Relaxed structures: InGaO3

In InGaO3, one In atom in 8 was replaced by Zn, Zr or Sn. All runs used one cell of 40 atoms, in which the atoms and the lattice relaxed.

Zn substituting for In in InGaO3 (R32), 1 in 8, spin-polarized, relaxed in PBE (VASP):
{"group": "R3", "cell": {"a": 10.646, "c": 14.088}, "sites": [["Ga", "3a", 0, 0, 0.1052], ["Ga", "3a", 0, 0, 0.894], ["Ga", "9b", 0.0019, 0.5001, 0.8948], ["Ga", "9b", 0.0047, 0.5017, 0.1053], ["In", "3a", 0, 0, 0.601], ["In", "9b", 0.0015, 0.5012, 0.393], ["In", "9b", 0.1668, 0.8306, 0.943], ["O", "9b", 0, 0.8602, 0.0001], ["O", "9b", 0.0043, 0.1722, 0.8334], ["O", "9b", 0.0053, 0.6714, 0.8337], ["O", "9b", 0.0268, 0.3337, 0.3332], ["O", "9b", 0.0286, 0.8398, 0.3356], ["O", "9b", 0.1639, 0.0026, 0.4996], ["O", "9b", 0.1669, 0.6952, 0.3322], ["O", "9b", 0.1674, 0.4948, "5/6"], ["Zn", "3a", 0, 0, 0.3882]]}

Zr substituting for In in InGaO3 (R32), 1 in 8, relaxed in PBE (VASP):
{"group": "R3", "cell": {"a": 10.722, "c": 14.204}, "sites": [["Ga", "3a", 0, 0, 0.1052], ["Ga", "3a", 0, 0, 0.8956], ["Ga", "9b", 0.1667, 0.3359, 0.2267], ["Ga", "9b", 0.1675, 0.8312, 0.4398], ["In", "3a", 0, 0, 0.6157], ["In", "9b", 0.1663, 0.3359, 0.7246], ["In", "9b", 0.1666, 0.3336, 0.9393], ["O", "9b", 0.0011, 0.3641, 0.9993], ["O", "9b", 0.0016, 0.8614, 0.9994], ["O", "9b", 0.0022, 0.1587, 0.4999], ["O", "9b", 0.0052, 0.1716, 0.8325], ["O", "9b", 0.0055, 0.6701, 0.8333], ["O", "9b", 0.0221, 0.841, 0.3351], ["O", "9b", 0.1628, 0.6948, 0.3333], ["O", "9b", 0.1647, 0.4949, 0.8326], ["Zr", "3a", 0, 0, 0.3961]]}
